Crystal record: GdNi2In7 (I4/mmm)

The starting structure is that of CePt2In7 (I4/mmm), with Ce replaced by Gd, and Pt replaced by Ni.

VASP relaxed the atoms and the lattice in PBE+U, with PBE PAW potentials (Ni_pv, In_d, Gd), a 520 eV cutoff, Gaussian smearing of 0.1 eV, U = 6 eV on Gd f and 4×4×4 k-points along the computed cell's own vectors. The spins are collinear and spin–orbit coupling is left out, so no moment has an orbital part. An atom's moment is the part within a sphere round it, so the atoms' moments needn't add up to the cell's. In a test, a search of spin orders like the one below ended with antiparallel spins for three in four known antiferromagnets, and with parallel ones for seven in eight ferromagnets.

Computing times, on virtual CPUs of a shared server
Method | k-points | Work | Runs | Total CPU time
PBE+U (VASP) | 4×4×4 | 1 cell of 20 atoms, relaxed | 8 | 49 h
A total includes any relaxation, mostly from another method's geometry, and further runs for band edges, spin states, other properties or references, whose cells and meshes can differ.

The PBE+U formation energy is against the pure elements, each relaxed by the same method, and has no fitted corrections. In a test on known compounds, such values lay typically 0.05 eV per atom from measured enthalpies, and over 0.18 in one case of ten. It doesn't show whether the crystal is stable against other compounds.

The crystal is tetragonal (I4/mmm). Its 20-atom cell in fractional coordinates:
a, b, c = 6.398, 6.398, 11.301 Å; α, β, γ = 106.44°, 90°, 90°
Ni 0.5 0.1742 0.3483
Ni 0.5 0.8258 0.6517
Ni 0 0.6742 0.3483
Ni 0 0.3258 0.6517
In 0 0 0
In 0.25 0.5 0.5
In 0.75 0.5 0.5
In 0.25 0.6398 0.7796
In 0.75 0.6398 0.7796
In 0.75 0.3602 0.2204
In 0.25 0.3602 0.2204
In 0.5 0.5 0
In 0.75 0 0.5
In 0.25 0 0.5
In 0.75 0.1398 0.7796
In 0.25 0.1398 0.7796
In 0.25 0.8602 0.2204
In 0.75 0.8602 0.2204
Gd 0.5 0 0
Gd 0 0.5 0

Spin moments in μB, in the same order of atoms:
PBE+U: 0.00 0.00 0.00 0.00 0.00 0.00 0.00 0.00 0.00 0.00 0.00 0.00 0.00 0.00 0.00 0.00 0.00 0.00 6.95 −6.95

Property | Method and value
Net spin moment of the 20-atom cell | PBE+U gives 0.00 μB
Formation energy | PBE+U gives −0.258 eV/atom
Volume | PBE+U gives 22.18 Å³ per atom

In PBE+U the state given has antiparallel spins that cancel, and no gap or one of under 0.1 eV. Its spins started with sizes of 7 μB on Gd. The cell was doubled to hold this order. The crystal was first relaxed from a start with the spin of Gd opposed to those of the 3d metals, and two other patterns of signs were then tried at that geometry. The lower lay 6 meV per atom of Gd below the first state, so it was relaxed in its turn and is the one given. The first had parallel spins, with a net moment of 14.32 μB for this cell. So small a difference leaves the true order open. The relaxation kept the symmetry of the atoms and their starting spins. Any distortions of under 0.02 Å were then averaged out.